Crystal record: Ba3CaHf2O8 (P-3m1)

This crystal was derived from Ba3CaGe2O8 (P-3m1) by replacing Ge by Hf.

The geometry is from HSE06 (VASP, 520 eV cutoff) under symmetry constraints. Single-point runs followed with HLE17 (VASP). Values from r2SCAN (VASP) and the machine-learned potential MACE-MPA-0 follow a separate relaxation.

Computing times, on virtual CPUs of a shared Intel Xeon server
Method | k-points | One run
HSE06 (VASP) | 3×3×2 | 9.4 min on 16 CPUs
r2SCAN (VASP) | 5×5×3 | 4.3 min on 2 CPUs
HLE17 (VASP) | 5×5×3 | 14 min on 1 CPU
r2SCAN0 (VASP) | 3×3×2 | 5.2 min on 16 CPUs
MACE-MPA-0 | n/a | under 1 s on 1 CPU
One run is the wall time to compute the 14-atom cell from scratch, at fixed geometry with those k-points, plus any analysis of its bands, orbitals and charges, which differs between methods. Semilocal runs correct the energies, forces and stresses of HSE06 (VASP) for a coarse k-mesh, and a single run's time leaves them out.

A machine-learned potential finds that this structure, once disturbed, distorts and gains at least 73 meV per atom. HLE17 is the meta-GGA TPSS with its exchange raised by a quarter and its correlation halved, for band gaps. The HSE06 k-mesh is coarse, which can put its gap about 0.05 eV off.

Property | Method and value
Band gap (eV) | HSE06 gives 5.23, r2SCAN gives 4.36, HLE17 gives 5.09
Formation energy (eV/atom) | HSE06 gives −3.169, r2SCAN gives −3.351, MACE-MPA-0 gives −3.177
Volume per atom (Å³) | HSE06 gives 17.97, r2SCAN gives 17.88, MACE-MPA-0 gives 18.56
Harmonic-mean electron mass (m_e) | r2SCAN gives 0.441, HLE17 gives 0.536
Highest TO phonon at Γ (cm⁻¹) | MACE-MPA-0 gives 770

In HSE06 the valence edge is mainly O p.

At 0 K, PBEsol in the program GPAW finds it unstable, with imaginary vibration at the zone centre (down to 116i cm⁻¹).

data_Ba3CaHf2O8
_symmetry_space_group_name_H-M 'P-3m1'
_symmetry_Int_Tables_number 164
_cell_length_a 6.146
_cell_length_b 6.146
_cell_length_c 7.69
_cell_angle_alpha 90
_cell_angle_beta 90
_cell_angle_gamma 120
loop_
_atom_site_label
_atom_site_fract_x
_atom_site_fract_y
_atom_site_fract_z
O1 0.3333 0.6667 0.0474
O2 0.3356 0.1678 0.3066
Ca1 0 0 0.5
Hf1 0.6667 0.3333 0.2023
Ba1 0 0 0
Ba2 0.3333 0.6667 0.3547

Ca has 6 O at 2.32 Å; Hf has 4 O at 1.92 to 1.94 Å.